Monoclinic Cs4Rb2Cr2O7 from first principles

The starting structure is that of Cs6Ti2O7 (P21/c), with Ti replaced by Cr, and the Cs on one of its sites replaced by Rb.

Method
VASP relaxed the atoms and the lattice in PBE+U, with PBE PAW potentials (O, Cr_pv, Rb_sv, Cs_sv), a 520 eV cutoff, Gaussian smearing of 0.05 eV, U = 3.7 eV on Cr d and 4×2×2 k-points along the computed cell's own vectors. r2SCAN was run once at that geometry, with no U, from the same starting spins. Its potential for Cr has the 3p shell in the core. The spins are collinear and spin–orbit coupling is left out, so no moment has an orbital part. An atom's moment is the part within a sphere round it, so the atoms' moments needn't add up to the cell's. In a test, such moments on V to Ni lay typically 0.2 to 0.4 μB from measured ordered moments. In a test, a search of spin orders like the one below ended with antiparallel spins for three in four known antiferromagnets, and with parallel ones for seven in eight ferromagnets.

Computing times, on virtual CPUs of a shared server
Method | k-points | Work | Runs | Total CPU time
PBE+U (VASP) | 4×2×2 | 1 cell of 30 atoms, relaxed | 6 | 8.8 h
r2SCAN (VASP) | 4×2×2 | 1 cell of 30 atoms, fixed geometry | 1 | 3 h
A total includes any relaxation, mostly from another method's geometry, and further runs for band edges, spin states, other properties or references, whose cells and meshes can differ.

The PBE+U formation energy is against the pure elements, each relaxed by the same method but with no U on Cr. It includes the fitted corrections of Wang et al. (2021) that the Materials Project uses: −0.687 eV for each O and −1.999 eV for each Cr. In a test on known compounds, such values lay typically 0.05 eV per atom from measured enthalpies, and over 0.18 in one case of ten. It doesn't show whether the crystal is stable against other compounds.

Structure
The crystal is monoclinic (P21/c). Its 30-atom cell in JSON:
{"lattice_angstrom": [[7.1324, 0.0, 0.0598], [0.0, 9.9181, 0.0], [-6.7217, 0.0, 9.8784]], "species": ["O", "O", "O", "O", "O", "O", "O", "O", "O", "O", "O", "O", "O", "O", "Cr", "Cr", "Cr", "Cr", "Rb", "Rb", "Rb", "Rb", "Cs", "Cs", "Cs", "Cs", "Cs", "Cs", "Cs", "Cs"], "fractional": [[0.5, 0.0, 0.0], [0.7192, 0.9196, 0.2868], [0.4959, 0.7192, 0.0701], [0.9311, 0.6613, 0.6437], [0.0689, 0.1613, 0.8564], [0.5041, 0.2192, 0.4299], [0.2808, 0.4196, 0.2132], [0.5, 0.5, 0.5], [0.7192, 0.5804, 0.7868], [0.4959, 0.7808, 0.5701], [0.9311, 0.8387, 0.1436], [0.0689, 0.3387, 0.3564], [0.5041, 0.2808, 0.9299], [0.2808, 0.0804, 0.7132], [0.3292, 0.1328, 0.8701], [0.6708, 0.6328, 0.6299], [0.3292, 0.3672, 0.3701], [0.6708, 0.8672, 0.1299], [0.5911, 0.2085, 0.2171], [0.4089, 0.7085, 0.2829], [0.5911, 0.2915, 0.7171], [0.4089, 0.7915, 0.7829], [0.9571, 0.3511, 0.578], [0.201, 0.4739, 0.9442], [0.799, 0.9739, 0.5558], [0.0429, 0.8511, 0.922], [0.9571, 0.1489, 0.078], [0.201, 0.0261, 0.4442], [0.799, 0.5261, 0.0558], [0.0429, 0.6489, 0.422]]}

Spin moments in μB, in the same order of atoms:
PBE+U: 0.00 0.02 0.01 0.02 −0.02 −0.01 −0.02 0.00 0.02 0.01 0.02 −0.02 −0.01 −0.02 1.95 −1.95 1.95 −1.95 0.00 0.00 0.00 0.00 0.00 0.00 0.00 0.00 0.00 0.00 0.00 0.00
r2SCAN: 0.00 −0.01 −0.02 −0.01 0.01 0.02 0.01 0.00 −0.01 −0.02 −0.01 0.01 0.02 0.01 1.80 −1.80 1.80 −1.80 0.00 0.00 0.00 0.00 0.00 0.00 0.00 0.00 0.00 0.00 0.00 0.00

Results
Property | Method and value
Net spin moment of the 30-atom cell | PBE+U gives 0.00 μB, r2SCAN gives 0.00 μB
Formation energy | PBE+U gives −1.879 eV/atom
Volume | PBE+U gives 23.43 Å³ per atom

In PBE+U the state given has antiparallel spins that cancel, and a gap at the computed k-points. Its spins started with sizes of 4 μB on Cr. The crystal was first relaxed from a start with parallel spins, and two other patterns of signs were then tried at that geometry. The lower lay 26 meV per atom of Cr below the first state, so it was relaxed in its turn and is the one given. The first had parallel spins, with a net moment of 8.00 μB for this cell. An order that wasn't tried may lie lower. The relaxation kept the symmetry of the atoms and their starting spins. Any distortions of under 0.02 Å were then averaged out.